Relaxed structures: CdHgSeTe

In CdHgSeTe, one Hg atom in 6 (next to 2 Se and 2 Te) was replaced by Li, Al or Zn. All runs used one cell of 24 atoms, in which the atoms and the lattice relaxed.

CdHgSeTe (P2), relaxed in r2SCAN:
{"group": "P2", "cell": {"a": 7.728, "b": 4.381, "c": 10.136, "beta": 90.69}, "sites": [["Cd", "1b", 0, 0.3591, 0.5], ["Cd", "2e", 0.2813, 0.3141, 0.1526], ["Hg", "1d", 0.5, 0.8324, 0.5], ["Hg", "2e", 0.191, 0.8018, 0.8231], ["Se", "1a", 0, 0.5081, 0], ["Se", "2e", 0.2524, 0.2702, 0.672], ["Te", "1c", 0.5, 0.96, 0], ["Te", "2e", 0.2235, 0.784, 0.3377]]}

CdHgSeTe (P2), relaxed in PBEsol:
{"group": "P2", "cell": {"a": 7.59, "b": 4.326, "c": 9.959, "beta": 90.16}, "sites": [["Cd", "1b", 0, 0.3515, 0.5], ["Cd", "2e", 0.2839, 0.3138, 0.1539], ["Hg", "1d", 0.5, 0.8652, 0.5], ["Hg", "2e", 0.1905, 0.8012, 0.8231], ["Se", "1a", 0, 0.4965, 0], ["Se", "2e", 0.2604, 0.269, 0.6696], ["Te", "1c", 0.5, 0.9446, 0], ["Te", "2e", 0.2174, 0.7872, 0.3381]]}

Li substituting for Hg (next to 2 Se and 2 Te) in CdHgSeTe (P2), 1 in 6, relaxed in r2SCAN:
24
Lattice="0 -8.7798 0 7.6707 -4.3899 -0.0063 -0.0097 4.3899 10.0124" pbc="T T T"
Se 0 -6.612 0
Te 3.79 -4.163 0.002
Se 0 -2.098 0
Cd 5.435 -5.792 1.528
Cd 5.69 -9.969 1.601
Hg 1.611 -7.851 1.779
Hg 1.268 -3.507 1.81
Se 1.944 -5.509 3.281
Se 1.965 -1.154 3.325
Te 5.96 -3.409 3.365
Te 5.753 -7.743 3.464
Cd 7.617 -6.041 4.938
Hg 3.831 -3.721 5.003
Li 3.831 -0.212 5.003
Cd 0.044 -6.041 5.068
Te 1.908 1.037 6.542
Te 1.701 -3.409 6.641
Se 5.717 -5.509 6.725
Se 5.696 -1.154 6.681
Hg 6.05 -7.851 8.227
Hg 6.393 -3.507 8.196
Cd 1.971 -1.189 8.405
Cd 2.226 -5.792 8.478
Te 3.871 -4.163 10.004

Li substituting for Hg (next to 2 Se and 2 Te) in CdHgSeTe (P2), 1 in 6, relaxed in PBEsol:
24
Lattice="0 -8.6661 0 7.5703 -4.3331 -0.0095 -0.0139 4.3331 9.833" pbc="T T T"
Se 0 -6.489 0
Te 3.73 -4.061 0.015
Se 0 -2.047 0
Cd 5.352 -5.725 1.503
Cd 5.591 -9.836 1.579
Hg 1.572 -7.754 1.734
Hg 1.268 -3.457 1.782
Se 1.967 -5.451 3.239
Te 5.917 -3.38 3.295
Se 1.965 -1.154 3.255
Te 5.696 -7.656 3.434
Cd 7.529 -5.907 4.86
Hg 3.778 -3.759 4.912
Li 3.778 -0.271 4.912
Cd 0.028 -5.907 4.963
Te 1.86 1.01 6.389
Te 1.639 -3.38 6.528
Se 5.589 -5.451 6.584
Se 5.591 -1.154 6.568
Hg 6.288 -3.457 8.042
Hg 5.985 -7.754 8.089
Cd 1.965 -1.17 8.245
Cd 2.204 -5.725 8.321
Te 3.826 -4.061 9.809

Al substituting for Hg (next to 2 Se and 2 Te) in CdHgSeTe (P2), 1 in 6, relaxed in r2SCAN:
24
Lattice="0 -8.9113 0 7.2689 -4.4557 0.1319 0.1793 4.4557 10.4145" pbc="T T T"
Se 0 -6.259 0
Se 0 -2.196 0
Te 3.518 -8.651 0.261
Hg 1.068 -3.968 1.581
Cd 5.026 -5.85 1.713
Cd 5.147 -10.273 1.861
Hg 1.395 -7.9 2.02
Se 2.051 -5.449 3.418
Te 5.989 -3.552 3.428
Te 5.543 -7.768 3.719
Se 2.257 -1.206 3.807
Cd 0.099 -6.11 5.136
Hg 3.724 -3.747 5.273
Al 3.724 -0.016 5.273
Cd 7.349 -6.11 5.41
Se 5.191 -1.206 6.739
Te 1.906 1.143 6.828
Se 5.397 -5.449 7.128
Te 1.459 -3.552 7.118
Hg 6.053 -7.9 8.527
Cd 2.301 -1.361 8.685
Cd 2.422 -5.85 8.834
Hg 6.38 -3.968 8.965
Te 3.93 0.26 10.285

Al substituting for Hg (next to 2 Se and 2 Te) in CdHgSeTe (P2), 1 in 6, relaxed in PBEsol:
24
Lattice="0 -8.6892 0 7.22 -4.3446 0.0637 0.0846 4.3446 10.1893" pbc="T T T"
Se 0 -6.266 0
Se 0 -2.06 0
Te 3.545 -8.344 0.187
Hg 1.1 -3.82 1.531
Cd 4.938 -5.726 1.64
Cd 5.106 -10.039 1.746
Hg 1.379 -7.735 1.984
Se 2.047 -5.345 3.334
Te 5.912 -3.491 3.375
Te 5.541 -7.633 3.612
Se 2.21 -1.211 3.602
Cd 7.256 -10.18 5.095
Hg 3.652 -3.636 5.126
Al 3.652 -0.022 5.126
Cd 0.049 -1.49 5.158
Te 1.764 1.057 6.641
Se 5.095 -1.211 6.651
Se 5.258 -5.345 6.919
Te 1.393 -3.491 6.878
Hg 5.926 -7.735 8.269
Cd 2.198 -1.349 8.507
Cd 2.366 -5.726 8.613
Hg 6.204 -3.82 8.722
Te 3.759 0.346 10.066

Zn substituting for Hg (next to 2 Se and 2 Te) in CdHgSeTe (P2), 1 in 6, relaxed in r2SCAN:
24
Lattice="0 -8.8433 0 7.5336 -4.4216 -0.0364 -0.0494 4.4216 10.1289" pbc="T T T"
Te 3.807 -8.609 0.034
Se 0 -6.698 0
Se 0 -2.089 0
Cd 5.209 -5.855 1.545
Cd 5.492 -10.154 1.619
Hg 1.145 -3.718 1.643
Hg 1.598 -7.887 1.861
Se 1.876 -5.495 3.297
Te 5.863 -3.476 3.38
Te 5.653 -7.773 3.494
Se 2.061 -1.087 3.486
Zn 3.742 -8.814 5.046
Hg 3.742 -3.653 5.046
Cd -0.02 -1.645 5.042
Cd 7.504 -10.488 5.051
Se 5.424 -1.087 6.606
Te 1.832 1.07 6.599
Te 1.621 -3.476 6.712
Se 5.608 -5.495 6.796
Hg 5.886 -7.887 8.231
Hg 6.34 -3.718 8.45
Cd 2.275 -5.855 8.548
Cd 1.992 -1.311 8.473
Te 3.677 0.235 10.059

Zn substituting for Hg (next to 2 Se and 2 Te) in CdHgSeTe (P2), 1 in 6, relaxed in PBEsol:
24
Lattice="0 -8.6932 0 7.4515 -4.3466 -0.038 -0.0519 4.3466 9.9407" pbc="T T T"
Te 3.771 -8.418 0.021
Se 0 -6.558 0
Se 0 -1.994 0
Cd 5.159 -5.761 1.519
Cd 5.436 -9.975 1.583
Hg 1.196 -3.584 1.638
Hg 1.563 -7.758 1.825
Se 1.907 -5.414 3.253
Te 5.841 -3.444 3.311
Te 5.623 -7.683 3.446
Se 2.042 -1.129 3.386
Cd 7.42 -10.266 4.941
Hg 3.7 -3.667 4.951
Cd -0.021 -1.573 4.961
Zn 3.7 -0.009 4.951
Se 5.358 -1.129 6.517
Te 1.776 1.01 6.457
Se 5.493 -5.414 6.649
Te 1.559 -3.444 6.592
Hg 5.836 -7.758 8.078
Hg 6.204 -3.584 8.264
Cd 1.964 -1.282 8.319
Cd 2.241 -5.761 8.383
Te 3.629 0.275 9.881
